Relaxed structures: GaBP2

The amount of Si in strained GaBP2 was varied, by putting it in place of one B atom in cells of 28 and 16 atoms. In each cell the atoms and the lattice normal to the strained plane relaxed.

Si substituting for B in GaBP2 (R3m), under +1% of biaxial strain in the (0001) plane ({111} on the underlying cubic axes), 14.3% Si, relaxed in PBE (Quantum ESPRESSO):
{"group": "R3", "cell": {"a": 9.474, "c": 17.836}, "sites": [["B", "9b", 0.0417, 0.232, 0.5941], ["B", "9b", 0.1458, 0.7106, 0.9257], ["Ga", "3a", 0, 0, 0.4276], ["Ga", "9b", 0.049, 0.2411, 0.096], ["Ga", "9b", 0.1378, 0.717, 0.4261], ["P", "3a", 0, 0, 0.2937], ["P", "3a", 0, 0, 0.8044], ["P", "9b", 0.0473, 0.2365, 0.484], ["P", "9b", 0.0532, 0.263, 0.9634], ["P", "9b", 0.1404, 0.7121, 0.2938], ["P", "9b", 0.144, 0.7152, 0.8153], ["Si", "3a", 0, 0, 0.9287]]}

Si substituting for B in GaBP2 (R3m), under +1% of biaxial strain in the (0001) plane ({111} on the underlying cubic axes), 25% Si, relaxed in PBE (Quantum ESPRESSO):
{"group": "R3m", "cell": {"a": 7.162, "c": 17.993}, "sites": [["B", "9b", 0.1681, 0.3361, 0.8313], ["Ga", "3a", 0, 0, 0.9982], ["Ga", "9b", 0.1711, 0.3423, 0.3326], ["P", "3a", 0, 0, 0.3771], ["P", "3a", 0, 0, 0.8658], ["P", "9b", 0.026, 0.513, 0.8677], ["P", "9b", 0.1682, 0.3364, 0.7216], ["Si", "3a", 0, 0, 0.4995]]}
